Crystal record: Sn2GeSe2S (Cm)

This crystal was derived from Sn2GeSe3 (P3m1) by replacing 33.3% of the Se by S in an ordered pattern.

Structure relaxed by PBEsol in our DFT code. Relaxed separately: the hybrid HSE06 (our DFT code) and the machine-learned potential PET-MAD-S 1.6.

Computing times, on virtual CPUs of a shared AMD EPYC server
Method | k-points | One run
PBEsol (our DFT code) | 6×6×6 | 3.3 min on 1 CPU
r2SCAN (our DFT code) | 6×6×6 | 74 s on 2 CPUs
HSE03 (our DFT code) | 4×4×4 | 92 s on 4 CPUs
HSE06 (our DFT code) | 4×4×4 | 2.2 min on 4 CPUs
HSE06 (VASP) | 4×4×4 | not given
PET-MAD-S 1.6 | n/a | under 1 s on 1 CPU
One run is the wall time to compute the 12-atom cell from scratch, at fixed geometry with those k-points, plus any analysis of its bands, orbitals and charges, which differs between methods. Semilocal runs correct the energies, forces and stresses of HSE03 (our DFT code) and HSE06 (our DFT code) for a coarse k-mesh, and a single run's time leaves them out.

The formation energy's elemental references include the S8 molecule. The HSE06 k-mesh is coarse, which can put its gap about 0.1 eV off.

Property | PBEsol | HSE06 | PET-MAD-S 1.6
Band gap (eV) | n/a | 0.39 | n/a
Formation energy (eV/atom) | −0.376 | −0.300 | −0.330
Volume per atom (Å³) | 24.04 | 26.05 | 26.15
Bulk modulus (GPa) | 45 | n/a | 28
Harmonic-mean electron mass (m_e) | n/a | 0.209 | n/a
Harmonic-mean hole mass (m_e) | n/a | 0.19 | n/a

The polar vibrations of monochalcogenides of Ge, Sn or Pb are sensitive to the pseudopotential, the basis and, with a narrow gap or none, the k-mesh. Under one functional, two programs can differ on them by tens of cm⁻¹, and even on whether the cell is stable, so a difference between methods needn't come from the functional. At 0 K, PBEsol finds no imaginary vibration at the zone centre. Its PBEsol energy of mixing from Sn2GeSe3 and Sn2GeS3 in the P3m1 structure is +4 meV/atom.

The crystal is monoclinic (Cm). Its primitive cell in extended XYZ format, in Å:
12
Lattice="0 3.5152 2.0295 -0.0208 3.5616 -6.1689 -9.9657 -3.5232 2.0434" pbc="T T T"
Ge -6.8 -1.065 1.845
Ge -6.839 2.387 -0.075
S -5.289 -0.06 0.104
S -1.928 2.328 -4.033
Se -5.325 3.521 -2.039
Se -8.381 1.158 2.053
Se -8.295 1.141 -1.976
Se -1.825 2.31 0.058
Sn -0.119 0.009 -0.015
Sn -0.246 3.59 -2.159
Sn -3.656 1.19 1.997
Sn -3.597 1.24 -2.148